Relaxed structures from a DFT study of N on F's site in AlF3 (R-3c)

They can include metastable forms and reference structures, such as a clean host or a free molecule. Learned potentials proposed many of the starting structures, and made any amorphous part.

A periodic cell (Al38F113N, charge +2), relaxed in r2SCAN:
152
Lattice="0 0 -12.4844 7.326 9.8692 4.1615 12.21 -1.4099 -4.1615" pbc="T T T"
F 12.583 -0.086 -15.593
Al 12.206 1.379 -14.569
F 6.47 0.31 -13.599
F 13.692 0.944 -13.577
F 8.827 1.081 -13.566
F 11.228 0.317 -13.516
F 11.856 2.786 -13.511
F 16.16 5.326 -13.479
Al 5.096 0.059 -12.625
Al 9.779 -0.007 -12.488
Al 12.239 4.216 -12.471
F 8.309 -0.342 -11.473
F 8.345 3.131 -11.454
F 5.908 3.872 -11.476
F 10.786 3.88 -11.463
F 18.043 8.121 -11.489
F 10.788 -1.082 -11.447
F 5.277 1.374 -11.447
F 10.204 1.384 -11.447
F 3.468 3.139 -11.411
F 13.236 3.16 -11.406
F 15.698 3.894 -11.414
F 12.642 5.647 -11.445
F 15.655 7.373 -11.423
F 2.849 0.437 -10.999
Al 9.783 2.791 -10.427
Al 4.923 2.86 -10.399
Al 14.667 2.86 -10.353
Al 17.093 7.04 -10.391
Al 12.236 7.055 -10.411
N 2.458 -0.119 -9.767
F 6.888 0.026 -9.382
F 11.851 0.014 -9.414
F 8.78 1.732 -9.368
F 6.365 2.505 -9.395
F 11.219 2.49 -9.381
F 9.329 4.2 -9.382
F 4.505 4.265 -9.362
F 11.207 5.986 -9.378
F 8.766 6.722 -9.354
F 16.699 8.448 -9.357
F 3.974 1.831 -9.264
F 13.67 1.766 -9.328
F 14.226 4.263 -9.342
F 6.358 5.993 -9.337
F 16.106 5.993 -9.311
F 13.646 6.731 -9.347
F 11.797 8.484 -9.297
Al 9.776 5.579 -8.395
Al 7.339 1.432 -8.335
Al 12.216 1.416 -8.332
Al 2.531 1.491 -8.262
Al 4.928 5.642 -8.289
Al 14.655 5.652 -8.297
F 1.065 0.946 -7.4
F 8.108 8.616 -7.407
F 3.47 0.33 -7.293
F 8.305 0.338 -7.296
F 13.206 0.342 -7.263
F 5.898 1.066 -7.298
F 10.757 1.069 -7.339
F 7.772 2.842 -7.294
F 12.631 2.828 -7.277
F 5.935 4.567 -7.271
F 10.785 4.607 -7.28
F 13.213 5.323 -7.262
F 10.269 7.095 -7.338
F 15.014 7.072 -7.251
F 13.134 8.845 -7.258
F 2.876 2.851 -7.226
F 15.627 4.565 -7.242
F 8.378 5.375 -7.245
F 5.347 7.042 -7.238
Al 9.3 8.071 -6.362
Al 9.738 0.02 -6.287
Al 4.908 0.012 -6.226
Al 7.342 4.219 -6.224
Al 12.23 4.236 -6.248
Al 14.636 8.488 -6.231
F 10.965 8.784 -5.394
F 11.181 -0.268 -5.253
F 6.335 -0.369 -5.227
F 4.478 1.421 -5.204
F 9.348 1.442 -5.239
F 14.243 1.386 -5.175
F 6.338 3.147 -5.188
F 11.224 3.193 -5.207
F 3.886 3.905 -5.158
F 8.791 3.925 -5.217
F 13.635 3.906 -5.159
F 6.873 5.607 -5.156
F 16.639 5.618 -5.172
F 11.774 5.725 -5.209
F 18.503 7.394 -5.212
F 13.506 7.461 -5.201
F 6.38 8.093 -5.21
F 16.025 8.096 -5.18
F 8.771 7.181 -5.055
Al 12.09 -1.386 -4.259
Al 9.801 2.834 -4.19
Al 17.082 7.037 -4.156
Al 4.9 2.819 -4.142
Al 14.657 2.803 -4.132
Al 12.334 6.904 -4
Al 7.226 6.966 -4.048
F 7.813 0.026 -3.181
F 8.372 2.54 -3.157
F 10.772 6.726 -3.179
F 2.851 -0.006 -3.098
F 5.934 1.745 -3.12
F 10.794 1.751 -3.136
F 3.489 2.437 -3.075
F 13.235 2.427 -3.11
F 5.303 4.227 -3.095
F 15.114 4.187 -3.068
F 10.221 4.251 -3.143
F 5.804 6.721 -3.076
F 15.654 6.684 -3.102
F 7.738 8.409 -3.118
F 12.581 8.431 -3.147
F 17.498 8.459 -3.138
F 13.269 5.847 -3.041
F 8.286 5.933 -3.034
Al 2.42 1.4 -2.073
Al 7.424 1.446 -2.15
Al 9.781 5.614 -2.062
Al 7.331 9.85 -2.085
Al 4.846 5.61 -2.034
Al 14.736 5.592 -2.004
F 6.942 2.797 -1.056
F 11.256 5.284 -1.078
F 16.101 8.793 -1.059
F 8.767 9.509 -1.059
F 1.41 0.318 -1.008
F 3.845 0.995 -0.954
F 3.865 4.533 -1.01
F 8.801 4.543 -1.019
F 13.715 4.536 -0.974
F 6.321 5.284 -1.041
F 9.406 7.038 -1.044
F 14.247 7.029 -1.026
F 11.216 8.818 -1.034
Al 7.351 4.216 -0.011
Al 9.783 8.459 0
Al 14.681 8.453 -0.004
F 7.763 5.617 1.045
F 5.892 7.356 1.01
F 8.349 8.094 1.02
F 10.806 7.418 1.059
F 13.242 8.155 1.064
Al 7.321 7.039 2.049
F 6.84 8.496 3.014

A periodic cell (Al38F113N, charge -1, atomic moments summing to 0.6 μB), relaxed in r2SCAN:
152
Lattice="0 0 -12.4844 7.326 9.8692 4.1615 12.21 -1.4099 -4.1615" pbc="T T T"
F 12.64 0.007 -15.629
Al 12.237 1.403 -14.558
F 6.316 0.341 -13.521
F 11.194 0.37 -13.522
F 8.753 1.066 -13.515
F 13.654 1.22 -13.506
F 11.759 2.846 -13.547
Al 4.873 -0.005 -12.48
Al 9.786 0.002 -12.482
Al 12.207 4.224 -12.493
F 3.45 -0.365 -11.505
F 15.664 3.886 -11.451
F 12.629 5.637 -11.452
F 10.786 -1.063 -11.442
F 8.348 -0.346 -11.444
F 5.306 1.408 -11.444
F 10.185 1.417 -11.433
F 8.338 3.166 -11.431
F 13.214 3.167 -11.445
F 5.897 3.882 -11.442
F 10.779 3.891 -11.439
F 15.672 7.396 -11.446
F 18.11 8.117 -11.446
Al 4.878 2.812 -10.392
Al 9.771 2.829 -10.391
Al 14.655 2.79 -10.425
Al 12.212 7.043 -10.407
Al 17.112 7.052 -10.403
N 1.759 0 -9.364
F 6.919 0 -9.364
F 8.765 1.757 -9.351
F 13.635 1.756 -9.353
F 6.336 2.485 -9.366
F 11.201 2.479 -9.358
F 9.36 4.24 -9.351
F 14.247 4.218 -9.375
F 4.479 4.254 -9.381
F 6.316 5.992 -9.362
F 11.203 5.983 -9.363
F 16.084 5.983 -9.374
F 8.751 6.704 -9.373
F 13.645 6.696 -9.372
F 11.813 8.459 -9.387
F 16.686 8.462 -9.363
F 11.743 -0.02 -9.304
F 3.899 1.797 -9.335
Al 2.379 1.36 -8.361
Al 7.328 1.412 -8.319
Al 12.208 1.403 -8.319
Al 4.884 5.642 -8.325
Al 14.659 5.629 -8.336
Al 9.77 5.668 -8.302
Al 7.342 9.851 -8.321
F 8.323 8.674 -7.44
F 8.347 0.345 -7.28
F 13.23 0.345 -7.284
F 5.907 1.065 -7.278
F 10.782 1.083 -7.259
F 2.871 2.816 -7.287
F 7.745 2.819 -7.273
F 12.629 2.816 -7.279
F 5.896 4.572 -7.284
F 10.784 4.572 -7.279
F 15.675 4.57 -7.292
F 8.332 5.291 -7.28
F 13.229 5.288 -7.294
F 15.073 7.043 -7.292
F 5.304 7.051 -7.29
F 10.197 7.051 -7.278
F 13.235 8.8 -7.288
F 3.45 0.362 -7.223
F 0.997 1.195 -7.126
Al 0.017 0.019 -6.245
Al 4.874 0.001 -6.246
Al 9.777 -0.001 -6.235
Al 7.326 4.234 -6.233
Al 12.214 4.227 -6.244
Al 9.705 8.508 -6.205
Al 14.656 8.457 -6.247
F 6.317 -0.346 -5.202
F 11.2 -0.345 -5.201
F 4.483 1.402 -5.177
F 9.349 1.403 -5.19
F 14.244 1.413 -5.21
F 6.318 3.151 -5.201
F 11.2 3.158 -5.203
F 3.878 3.881 -5.204
F 8.758 3.879 -5.193
F 13.655 3.886 -5.219
F 6.877 5.613 -5.18
F 11.809 5.615 -5.189
F 16.677 5.644 -5.213
F 8.77 7.24 -5.22
F 13.662 7.384 -5.201
F 18.528 7.394 -5.204
F 6.311 8.093 -5.203
F 11.226 8.072 -5.231
F 16.09 8.117 -5.209
Al 4.888 2.819 -4.161
Al 9.777 2.814 -4.153
Al 14.656 2.819 -4.166
Al 7.353 7.057 -4.169
Al 12.204 7.056 -4.175
Al 17.103 7.053 -4.171
F 13.213 2.492 -3.152
F 2.873 -0.001 -3.122
F 7.744 -0.002 -3.118
F 5.902 1.757 -3.111
F 10.789 1.751 -3.122
F 3.454 2.483 -3.127
F 8.344 2.471 -3.111
F 5.308 4.226 -3.118
F 10.185 4.228 -3.118
F 15.072 4.234 -3.127
F 8.325 5.968 -3.091
F 13.225 5.988 -3.125
F 5.906 6.706 -3.119
F 10.783 6.7 -3.116
F 15.671 6.707 -3.128
F 7.756 8.453 -3.098
F 12.633 8.458 -3.121
F 17.51 8.46 -3.122
Al 2.45 1.41 -2.083
Al 7.327 1.406 -2.071
Al 4.895 5.644 -2.088
Al 9.767 5.64 -2.079
Al 14.652 5.643 -2.089
F 1.431 0.35 -1.064
F 3.888 1.078 -1.058
F 6.912 2.82 -1.035
F 3.879 4.58 -1.046
F 8.762 4.567 -1.027
F 13.639 4.575 -1.048
F 6.316 5.293 -1.037
F 11.197 5.306 -1.035
F 16.08 5.304 -1.045
F 9.352 7.047 -1.035
F 14.239 7.051 -1.045
F 11.214 8.787 -1.023
F 16.084 8.801 -1.04
F 8.756 9.52 -1.017
Al 7.326 4.229 0.008
Al 9.774 8.457 0.001
Al 14.655 8.459 -0.002
F 3.459 3.168 1.03
F 7.741 5.641 1.041
F 5.897 7.378 1.017
F 10.778 7.385 1.045
F 8.345 8.114 1.041
F 13.228 8.106 1.033
Al 7.323 7.058 2.078
F 6.859 8.482 3.061

A periodic cell (Al38F113N, charge +1, atomic moments summing to 2.1 μB), relaxed in r2SCAN:
152
Lattice="0 0 -12.4844 7.326 9.8692 4.1615 12.21 -1.4099 -4.1615" pbc="T T T"
F 12.656 -0.03 -15.571
Al 12.196 1.419 -14.572
F 6.308 0.344 -13.525
F 11.216 0.333 -13.529
F 8.758 1.059 -13.532
F 13.654 1.076 -13.476
F 11.806 2.811 -13.517
Al 4.886 -0.004 -12.489
Al 9.764 -0.01 -12.494
Al 12.219 4.233 -12.481
F 10.811 -1.064 -11.457
F 10.204 1.387 -11.462
F 8.339 3.131 -11.476
F 12.653 5.644 -11.454
F 3.424 -0.371 -11.404
F 8.342 -0.344 -11.441
F 5.264 1.395 -11.423
F 3.446 3.165 -11.434
F 13.253 3.172 -11.434
F 5.894 3.881 -11.443
F 10.789 3.869 -11.45
F 15.667 3.967 -11.398
F 15.676 7.395 -11.446
F 18.141 8.107 -11.432
Al 4.876 2.828 -10.408
Al 9.767 2.779 -10.436
Al 12.214 7.043 -10.407
Al 17.094 7.045 -10.403
Al 14.66 2.928 -10.329
N 1.542 0 -9.362
F 6.889 0.004 -9.36
F 11.805 0.007 -9.369
F 3.803 1.731 -9.363
F 8.743 1.726 -9.386
F 13.651 1.784 -9.362
F 6.282 2.468 -9.357
F 11.192 2.467 -9.371
F 9.305 4.172 -9.406
F 11.2 5.909 -9.431
F 6.311 5.971 -9.366
F 8.767 6.675 -9.366
F 16.687 8.454 -9.366
F 4.441 4.213 -9.334
F 14.186 4.29 -9.321
F 16.08 5.995 -9.348
F 13.634 6.736 -9.342
F 11.765 8.441 -9.339
Al 9.776 5.534 -8.398
Al 7.321 1.408 -8.326
Al 12.213 1.42 -8.319
Al 4.882 5.65 -8.315
Al 14.648 5.681 -8.287
Al 2.504 1.633 -8.163
F 10.305 6.921 -7.369
F 8.328 0.341 -7.285
F 13.225 0.344 -7.288
F 3.422 0.374 -7.318
F 1.055 1.124 -7.253
F 5.879 1.074 -7.284
F 10.781 1.069 -7.285
F 7.742 2.82 -7.296
F 12.647 2.821 -7.279
F 10.781 4.497 -7.325
F 5.894 4.577 -7.281
F 15.661 4.591 -7.269
F 8.363 5.287 -7.297
F 13.21 5.325 -7.257
F 5.322 7.059 -7.281
F 15.077 7.071 -7.258
F 8.383 8.744 -7.312
F 13.21 8.805 -7.278
F 2.981 2.95 -7.194
Al 9.83 8.238 -6.399
Al 7.327 4.226 -6.251
Al 4.886 0.011 -6.234
Al 9.763 0.006 -6.247
Al 12.204 4.228 -6.243
Al 14.647 8.473 -6.228
Al 19.53 8.457 -6.221
F 8.77 7.381 -5.251
F 6.309 -0.341 -5.203
F 11.198 -0.333 -5.19
F 4.444 1.441 -5.225
F 9.344 1.416 -5.21
F 14.231 1.412 -5.202
F 6.308 3.171 -5.206
F 11.198 3.166 -5.198
F 8.754 3.892 -5.208
F 13.626 3.896 -5.188
F 6.918 5.647 -5.212
F 16.671 5.643 -5.191
F 11.757 5.66 -5.22
F 13.605 7.409 -5.204
F 18.52 7.385 -5.213
F 6.332 8.119 -5.201
F 11.129 8.142 -5.198
F 16.073 8.124 -5.184
F 3.87 3.969 -5.13
Al 4.886 2.84 -4.152
Al 9.762 2.821 -4.167
Al 14.648 2.825 -4.163
Al 7.314 7.037 -4.155
Al 12.202 7.045 -4.151
Al 17.089 7.049 -4.151
F 7.773 8.488 -3.156
F 2.86 0.001 -3.12
F 7.743 0.001 -3.124
F 10.781 1.74 -3.13
F 5.892 1.75 -3.132
F 3.461 2.48 -3.11
F 8.337 2.479 -3.125
F 13.225 2.457 -3.109
F 5.319 4.239 -3.102
F 10.186 4.227 -3.12
F 15.065 4.229 -3.119
F 8.346 6 -3.132
F 13.217 5.987 -3.119
F 5.902 6.723 -3.109
F 10.774 6.708 -3.124
F 15.659 6.711 -3.115
F 12.589 8.479 -3.137
F 17.521 8.461 -3.118
Al 2.441 1.414 -2.083
Al 7.324 1.41 -2.089
Al 4.882 5.646 -2.068
Al 9.77 5.635 -2.076
Al 14.653 5.64 -2.077
F 8.753 4.569 -1.05
F 11.183 8.825 -1.056
F 1.427 0.344 -1.035
F 3.856 1.053 -1.021
F 6.896 2.816 -1.049
F 3.868 4.572 -1.036
F 13.644 4.567 -1.042
F 6.313 5.303 -1.032
F 11.202 5.293 -1.04
F 16.087 5.297 -1.041
F 9.352 7.048 -1.038
F 14.23 7.051 -1.037
F 16.083 8.805 -1.043
F 8.752 9.524 -1.045
Al 7.325 4.221 -0.008
Al 9.768 8.457 0.004
Al 14.654 8.461 0
Al 19.531 8.458 -0.023
F 7.749 5.622 1.043
F 5.899 7.392 1.043
F 10.792 7.396 1.031
F 8.343 8.107 1.045
F 13.224 8.123 1.049
Al 7.328 7.033 2.076
F 6.921 8.447 3.127

A periodic cell (Al38F113N, charge +3, atomic moments summing to 0.8 μB), relaxed in r2SCAN:
152
Lattice="0 0 -12.4844 7.326 9.8692 4.1615 12.21 -1.4099 -4.1615" pbc="T T T"
F 12.637 -0.079 -15.656
Al 12.192 1.346 -14.582
F 6.309 0.287 -13.582
F 11.185 0.283 -13.557
F 13.657 0.88 -13.566
F 8.745 1.058 -13.547
F 11.841 2.741 -13.515
F 16.165 5.318 -13.512
Al 9.743 -0.004 -12.496
Al 4.955 0.142 -12.487
Al 12.233 4.174 -12.509
F 3.382 -0.238 -11.624
F 10.778 -1.067 -11.461
F 8.299 -0.331 -11.457
F 10.195 1.393 -11.468
F 8.338 3.158 -11.468
F 10.794 3.869 -11.467
F 12.67 5.608 -11.497
F 5.34 1.465 -11.423
F 3.458 3.122 -11.4
F 13.242 3.136 -11.428
F 5.897 3.928 -11.412
F 15.679 3.957 -11.405
F 15.62 7.369 -11.412
F 18.028 8.12 -11.417
Al 12.209 6.97 -10.492
Al 9.772 2.796 -10.441
Al 4.896 2.867 -10.367
Al 17.037 7.03 -10.361
Al 14.657 2.917 -10.338
F 11.181 5.894 -9.461
F 6.857 0.029 -9.393
F 11.837 0.017 -9.404
F 3.844 1.718 -9.356
F 8.751 1.755 -9.386
F 11.192 2.496 -9.361
F 9.303 4.252 -9.421
F 13.669 1.775 -9.335
F 6.301 2.503 -9.332
F 4.473 4.249 -9.311
F 14.155 4.295 -9.343
F 6.405 6.033 -9.32
F 16.042 5.975 -9.314
F 13.537 6.761 -9.313
F 8.909 7.049 -9.346
F 11.411 8.429 -9.345
F 16.645 8.431 -9.331
Al 9.761 8.461 -8.405
Al 7.333 1.42 -8.335
Al 12.214 1.414 -8.327
Al 9.854 5.497 -8.324
Al 4.921 5.665 -8.284
Al 14.6 5.661 -8.276
Al 2.512 1.595 -8.186
F 10.299 7.053 -7.47
F 1.063 0.992 -7.365
F 8.285 8.711 -7.448
F 3.452 0.35 -7.339
F 8.316 0.33 -7.306
F 13.211 0.292 -7.251
F 5.897 1.062 -7.295
F 10.775 1.05 -7.318
F 7.772 2.835 -7.299
F 12.657 2.79 -7.254
F 10.807 4.506 -7.257
F 5.944 4.611 -7.266
F 8.394 5.349 -7.325
F 15.004 7.071 -7.261
F 13.139 8.824 -7.323
F 2.943 2.926 -7.211
F 15.59 4.55 -7.245
F 13.182 5.305 -7.234
F 5.326 7.07 -7.241
Al 9.744 -0.003 -6.281
Al 7.377 4.239 -6.259
Al 14.606 8.494 -6.254
Al 19.509 8.457 -6.255
Al 4.907 0.012 -6.245
Al 12.243 4.186 -6.199
F 11.238 -0.324 -5.262
F 6.311 -0.378 -5.216
F 9.354 1.402 -5.227
F 4.477 1.45 -5.245
F 11.226 3.142 -5.173
F 6.346 3.223 -5.201
F 13.654 3.85 -5.154
F 8.803 3.903 -5.235
F 3.893 3.979 -5.171
F 16.586 5.612 -5.176
F 7.027 5.716 -5.231
F 11.783 5.652 -5.18
F 9.083 7.42 -5.195
F 13.504 7.448 -5.225
F 18.475 7.386 -5.24
F 6.336 8.098 -5.189
F 16.004 8.113 -5.198
F 11.038 8.304 -5.247
N 9.713 8.635 -5.069
Al 9.772 2.798 -4.174
Al 4.912 2.863 -4.186
Al 17.033 7.049 -4.187
Al 14.652 2.764 -4.121
Al 12.312 6.911 -4.033
Al 7.147 7.007 -4.034
F 2.877 -0.002 -3.171
F 3.45 2.526 -3.179
F 10.777 6.707 -3.158
F 7.735 8.437 -3.164
F 7.738 -0.001 -3.146
F 10.777 1.714 -3.133
F 5.891 1.766 -3.144
F 13.232 2.403 -3.098
F 8.335 2.489 -3.147
F 10.177 4.223 -3.137
F 15.112 4.175 -3.086
F 5.311 4.252 -3.105
F 13.259 5.865 -3.056
F 8.326 6.014 -3.147
F 5.764 6.721 -3.06
F 15.63 6.698 -3.108
F 12.586 8.432 -3.148
F 17.493 8.444 -3.144
Al 2.502 1.445 -2.171
Al 7.333 1.422 -2.118
Al 9.766 5.604 -2.082
Al 4.799 5.597 -2.023
Al 14.718 5.587 -2.026
F 3.949 1.098 -1.138
F 8.725 4.58 -1.057
F 11.221 5.249 -1.079
F 9.361 7.036 -1.077
F 11.188 8.818 -1.086
F 8.742 9.509 -1.089
F 1.64 0.026 -1.027
F 2.021 2.702 -0.995
F 6.883 2.8 -1.036
F 3.849 4.476 -1.023
F 13.701 4.505 -1.013
F 6.278 5.306 -1.011
F 14.236 7.011 -1.012
F 16.101 8.789 -1.036
Al 9.764 8.454 -0.062
Al 7.313 4.227 0
Al 14.653 8.445 0.001
Al 19.362 8.448 0.001
F 5.847 7.364 0.987
F 10.768 7.372 0.995
F 8.321 8.134 0.994
F 7.785 5.653 1.075
F 13.183 8.141 1.076
Al 7.257 7.081 1.993
F 6.836 8.505 3.033

A periodic cell (Al16F47N, charge +4), relaxed in HSE06:
64
Lattice="-4.884 -8.4593 0 -9.768 0 0 -4.884 -2.8198 -8.323" pbc="T T T"
Al -14.546 -11.125 -8.25
Al -17.062 -7.05 -8.294
Al -9.864 -11.246 -8.249
Al -12.093 -7.153 -8.215
F -11.225 -3.055 -7.477
F -11.577 -5.6 -7.425
F -15.982 -8.042 -7.26
F -8.697 -7.488 -7.265
F -6.985 -5.618 -7.261
F -13.546 -4.018 -7.295
F -9.23 -9.992 -7.187
F -14.155 -9.773 -7.248
F -11.112 -8.191 -7.237
F -13.532 -7.251 -7.163
F -8.841 -3.864 -7.235
F -6.298 -3.198 -7.201
Al -9.69 -8.492 -6.19
Al -14.611 -8.406 -6.197
Al -7.377 -4.243 -6.206
F -13.049 -5.303 -5.362
N -13.167 -4.033 -5.433
F -11.998 -3.606 -5.326
F -15.7 -9.521 -5.18
F -10.728 -9.516 -5.166
F -13.213 -8.781 -5.159
F -10.113 -7.014 -5.174
F -7.723 -2.827 -5.186
F -8.284 -8.849 -5.111
F -15.059 -7.058 -5.07
F -8.435 -5.245 -5.143
F -5.921 -4.7 -5.139
Al -12.181 -9.872 -4.187
Al -7.215 -9.595 -3.958
Al -9.604 -5.795 -3.987
Al -5.163 -5.76 -3.922
F -11.23 -5.892 -3.28
F -4.389 -4.295 -3.241
F -11.208 -2.453 -3.18
F -11.79 -8.438 -3.108
F -9.377 -4.258 -3.078
F -6.256 -2.491 -3.14
F -8.726 -1.775 -3.105
F -3.788 -1.792 -3.121
F -6.723 -8.308 -2.952
F -8.754 -6.867 -2.954
F -13.687 -6.705 -3.026
F -6.516 -5.843 -2.908
Al -12.106 -6.99 -2.141
Al -4.854 -2.912 -2.136
Al -9.8 -2.774 -2.11
Al -7.338 -7.016 -1.85
F -10.637 -7.364 -1.144
F -5.91 -3.991 -1.121
F -12.53 -5.698 -1.023
F -10.724 -3.796 -1.005
F -3.499 -3.209 -1.043
F -5.594 -1.452 -1.017
F -10.184 -1.329 -1.045
F -12.998 -8.445 -0.921
F -8.237 -8.236 -0.946
F -5.825 -7.254 -0.916
F -7.884 -5.621 -0.895
F -8.148 -2.817 -0.944
Al -7.215 -1.427 -0.128

A periodic cell (Al16F47N, charge +2), relaxed in HSE06:
64
Lattice="-4.884 -8.4593 0 -9.768 0 0 -4.884 -2.8198 -8.323" pbc="T T T"
Al -17.078 -7.058 -8.313
F -11.7 -5.597 -7.363
F -13.891 -4.117 -7.384
F -6.418 -3.183 -7.36
F -14.228 -9.871 -7.317
F -16.013 -8.074 -7.268
F -11.173 -8.107 -7.302
F -8.732 -7.478 -7.289
F -7.01 -5.633 -7.254
F -9.408 -9.994 -7.202
F -13.564 -7.32 -7.248
F -8.897 -3.846 -7.196
F -11.792 -2.386 -6.853
Al -12.655 -4.628 -6.373
Al -9.758 -8.489 -6.249
Al -14.595 -8.428 -6.238
Al -7.355 -4.226 -6.223
N -12.168 -2.941 -5.645
F -11.02 -3.892 -5.419
F -10.753 -9.466 -5.15
F -8.289 -8.878 -5.224
F -13.17 -8.793 -5.222
F -15.066 -7.051 -5.166
F -10.164 -6.98 -5.232
F -8.436 -5.245 -5.154
F -5.867 -4.614 -5.236
F -7.687 -2.819 -5.195
F -15.559 -9.469 -5.142
F -13.171 -5.493 -5.05
Al -16.987 -9.801 -4.13
Al -4.955 -5.687 -4.077
Al -7.31 -1.406 -4.15
Al -9.654 -5.815 -4.001
F -11.196 -6.038 -3.158
F -4.457 -4.24 -3.163
F -11.188 -2.528 -3.178
F -3.788 -1.818 -3.195
F -11.833 -8.467 -3.076
F -6.787 -8.43 -3.112
F -6.417 -5.912 -3.128
F -9.418 -4.31 -3.122
F -6.267 -2.44 -3.105
F -8.744 -1.817 -3.149
F -8.734 -6.9 -3.044
F -13.72 -6.731 -3.006
Al -7.236 -7.058 -2.065
Al -9.769 -2.83 -2.093
Al -4.847 -2.827 -2.1
Al -12.24 -7.089 -2.037
F -10.236 -1.356 -1.159
F -5.814 -7.273 -1.051
F -5.89 -3.908 -1.087
F -8.33 -3.191 -1.057
F -3.452 -3.197 -1.052
F -8.13 -8.215 -1.044
F -10.76 -7.479 -0.987
F -12.55 -5.667 -1.024
F -7.795 -5.699 -1.036
F -10.773 -3.842 -1.017
F -5.236 -1.394 -1.001
F -13.2 -8.16 -0.938
Al -4.975 -8.46 -0.053
Al -9.549 -8.418 -0.113
Al -7.296 -4.293 -0.076

A periodic cell (Al16F47N, charge +1, net moment 3 μB), relaxed in HSE06:
64
Lattice="-4.884 -8.4593 0 -9.768 0 0 -4.884 -2.8198 -8.323" pbc="T T T"
F -11.638 -5.76 -7.364
F -14.261 -9.876 -7.277
F -11.182 -8.184 -7.331
F -16.058 -8.098 -7.286
F -13.597 -7.387 -7.252
F -8.741 -7.43 -7.277
F -6.928 -5.643 -7.284
F -13.578 -3.945 -7.326
F -8.747 -3.866 -7.286
F -6.273 -3.192 -7.274
F -9.303 -9.919 -7.219
F -11.208 -3.194 -7.234
Al -12.136 -4.451 -6.403
Al -14.648 -8.457 -6.248
Al -9.774 -8.459 -6.25
Al -7.324 -4.232 -6.246
F -13.216 -5.307 -5.27
F -15.741 -9.547 -5.221
F -10.773 -9.503 -5.194
F -13.253 -8.831 -5.193
F -15.07 -7.069 -5.175
F -10.19 -7.033 -5.23
F -8.369 -5.27 -5.212
F -10.856 -4.554 -5.185
F -5.891 -4.599 -5.21
N -13.121 -2.823 -5.202
F -7.71 -2.822 -5.202
F -8.329 -8.795 -5.138
Al -9.764 -5.645 -4.157
Al -4.891 -5.643 -4.156
Al -7.324 -1.411 -4.16
Al -7.251 -9.651 -4.002
F -8.714 -6.717 -3.152
F -4.421 -4.184 -3.187
F -11.21 -2.45 -3.17
F -11.813 -8.459 -3.123
F -13.624 -6.672 -3.13
F -11.175 -6.005 -3.12
F -6.298 -5.92 -3.073
F -9.375 -4.228 -3.127
F -6.272 -2.451 -3.132
F -8.749 -1.776 -3.121
F -3.809 -1.699 -3.08
F -6.753 -8.344 -3.039
Al -12.207 -7.05 -2.08
Al -9.758 -2.821 -2.078
Al -4.883 -2.831 -2.072
Al -7.32 -6.984 -2.035
F -8.338 -8.111 -1.061
F -5.909 -3.956 -1.118
F -10.792 -3.858 -1.055
F -10.186 -1.389 -1.065
F -13.239 -8.098 -1.042
F -10.795 -7.426 -1.026
F -5.909 -7.324 -0.964
F -12.606 -5.641 -1.04
F -7.848 -5.64 -1.043
F -8.336 -3.17 -1.022
F -3.471 -3.183 -1.04
F -5.301 -1.434 -1.017
Al -4.884 -8.452 -0.011
Al -7.32 -4.299 -0.047
Al -12.206 -4.232 -0.002
Al -4.875 -0.002 -0.005

A periodic cell (Al16F47N, net moment 2 μB), relaxed in HSE06:
64
Lattice="-4.884 -8.4593 0 -9.768 0 0 -4.884 -2.8198 -8.323" pbc="T T T"
F -14.261 -9.879 -7.271
F -16.079 -8.111 -7.278
F -11.185 -8.145 -7.304
F -13.629 -7.405 -7.281
F -8.76 -7.41 -7.299
F -11.758 -5.686 -7.315
F -6.921 -5.642 -7.282
F -13.655 -3.962 -7.348
F -8.752 -3.882 -7.281
F -11.21 -3.2 -7.32
F -6.31 -3.171 -7.283
F -9.324 -9.906 -7.241
Al -12.223 -4.308 -6.298
Al -14.653 -8.457 -6.236
Al -9.763 -8.462 -6.241
Al -7.326 -4.232 -6.242
F -15.66 -9.49 -5.169
F -10.773 -9.524 -5.198
F -13.216 -8.804 -5.205
F -8.341 -8.726 -5.171
F -15.082 -7.052 -5.193
F -10.195 -7.05 -5.213
F -13.229 -5.376 -5.238
F -8.333 -5.295 -5.197
F -10.779 -4.612 -5.235
F -5.892 -4.579 -5.208
N -12.604 -2.821 -5.202
F -7.734 -2.82 -5.204
Al -14.648 -5.642 -4.165
Al -9.77 -5.645 -4.169
Al -7.324 -1.411 -4.164
Al -7.337 -9.794 -4.106
F -4.44 -4.2 -3.165
F -11.802 -8.462 -3.122
F -6.874 -8.416 -3.088
F -13.643 -6.696 -3.111
F -8.745 -6.697 -3.123
F -11.197 -5.992 -3.128
F -6.301 -5.958 -3.1
F -9.376 -4.225 -3.132
F -6.305 -2.473 -3.127
F -11.207 -2.443 -3.087
F -8.748 -1.762 -3.123
F -3.884 -1.681 -3.057
Al -12.208 -7.051 -2.083
Al -7.322 -7.028 -2.064
Al -9.769 -2.817 -2.08
Al -4.881 -2.818 -2.083
F -10.777 -7.403 -1.051
F -5.899 -3.915 -1.076
F -10.19 -1.393 -1.061
F -13.227 -8.104 -1.04
F -8.339 -8.106 -1.034
F -5.898 -7.367 -1.008
F -12.611 -5.641 -1.042
F -7.772 -5.64 -1.041
F -10.774 -3.879 -1.029
F -8.338 -3.175 -1.046
F -3.458 -3.179 -1.044
F -5.306 -1.43 -1.022
Al -7.322 -4.254 -0.017
Al -12.207 -4.233 -0.001
Al -9.767 -0.006 -0.001
Al -4.887 -0.006 -0.002
